Computed properties of CaMgLaWO6 (Cm)

This crystal was built from Ca2ScWO6 (C2/m) by replacing 50% of the Ca by Mg in an ordered pattern, then replacing Sc by La.

r2SCAN: meta-GGA DFT, gave the structure
HSE06: hybrid DFT, relaxed for itself
PBEsol: plane-wave DFT, relaxed for itself

Computing times, on virtual CPUs of a shared AMD EPYC server
Method | k-points | One run
r2SCAN | 7×7×7 | 2 min on 1 CPU
PBEsol | 7×7×7 | 60 s on 1 CPU
r2SCAN+D3(BJ) | 7×7×7 | 76 s on 1 CPU
HSE06 | 7×7×7 | 93 s on 6 CPUs
One run is the wall time to compute the 10-atom cell from scratch, at fixed geometry with those k-points, plus any analysis of its bands, orbitals and charges, which differs between methods.

HSE06 tends to make a metal's bands too wide and its moments too large, so a GGA is often nearer to measurement. The density of states is a broadened average over interpolated bands, and can be 20% or more from the value at the Fermi level itself.

data_CaMgLaWO6
_symmetry_space_group_name_H-M 'Cm'
_symmetry_Int_Tables_number 8
_cell_length_a 9.721
_cell_length_b 5.934
_cell_length_c 5.506
_cell_angle_alpha 90
_cell_angle_beta 122.22
_cell_angle_gamma 90
loop_
_atom_site_label
_atom_site_fract_x
_atom_site_fract_y
_atom_site_fract_z
O1 0.2988 0 0.1073
O2 0.7066 0 0.8517
O3 0.0839 0.2462 0.3801
O4 0.4062 0.2221 0.6418
Mg1 0.2549 0 0.6929
Ca1 0.7476 0 0.2972
La1 0.0104 0 0.0024
W1 0.5016 0 0.5046

At 0 K, r2SCAN finds no imaginary vibration at the zone centre, though the machine-learned potential SevenNet-0 finds it unstable, with imaginary vibration in a supercell of 80 atoms (down to 34i cm⁻¹).

Formation energy (eV/atom): r2SCAN gives −2.803, HSE06 gives −2.604, PBEsol gives −2.650
Volume per atom (Å³): r2SCAN gives 13.43, HSE06 gives 13.39, PBEsol gives 13.26
Bulk modulus (GPa): PBEsol gives 140
Density of states at E_F (states/eV per atom): r2SCAN gives 0.39, HSE06 gives 0.25, PBEsol gives 0.48
Shear modulus (GPa): PBEsol gives 47

It has no band gap in r2SCAN, and the states at the Fermi level are mainly W d. It has none in HSE06 either.